Relaxed structures: MgCd5S3Te3

One point defect at a time was put into MgCd5S3Te3: S vacancy (next to 4 Cd); S vacancy (next to 2 Cd and 2 Mg). The perfect cell has 24 atoms. Its lattice was held, and the atoms relaxed.

A neutral S vacancy (next to 4 Cd) in MgCd5S3Te3 (Pm), 24-atom cell, relaxed in PBE (VASP):
23
Lattice="-7.6238 -4.4172 -0.0505 7.6238 -4.4172 0.0505 0.0712 -4.4172 10.7628" pbc="T T T"
Cd -0.139 -8.496 0.271
Cd -0.139 -4.756 0.271
Te -3.762 -6.626 2.409
Te 3.931 -6.626 2.72
S -0.06 -8.816 2.796
S -0.06 -4.436 2.796
Cd 2.437 -8.875 3.568
Cd 2.437 -4.377 3.568
Mg -1.012 -2.209 3.612
Mg -1.052 -6.626 3.675
S -0.912 -6.626 6.148
S 6.533 -6.626 6.132
Te 2.604 -8.791 6.392
Te 2.604 -4.46 6.392
Cd -2.196 -8.758 6.829
Cd -2.196 -4.494 6.829
Cd 1.203 -11.043 7.326
Cd 1.439 -6.626 7.924
Te -2.474 -8.951 9.665
Te 5.149 -8.718 9.715
S 1.336 -11.043 9.979
Cd 3.025 -6.626 10.349
Cd -3.746 -6.626 10.614

A neutral S vacancy (next to 2 Cd and 2 Mg) in MgCd5S3Te3 (Pm), 24-atom cell, relaxed in PBE (VASP):
23
Lattice="-7.6238 -4.4172 -0.0505 7.6238 -4.4172 0.0505 0.0712 -4.4172 10.7628" pbc="T T T"
Cd 0.167 -4.417 0.078
Cd 0.334 -8.834 0.611
Te 3.87 -6.716 2.706
Te -3.754 -6.535 2.656
S 0.052 -4.417 2.736
Cd 1.798 -8.834 3.109
Cd 2.53 -4.417 3.624
Mg -1.193 -6.272 3.723
Mg -1.193 -2.562 3.723
Te 2.436 -8.834 6.093
S -1.151 -6.607 6.124
S 6.472 -6.645 6.175
Te 2.518 -4.417 6.433
Cd -2.314 -8.834 6.873
Cd -2.434 -4.417 6.932
Cd 1.167 -10.979 7.44
Cd 1.167 -6.69 7.44
Te -2.359 -8.834 9.705
Te 5.476 -8.834 9.822
S 1.318 -11.037 10.022
S 1.318 -6.632 10.022
Cd 3.817 -10.966 10.62
Cd 3.817 -6.703 10.62
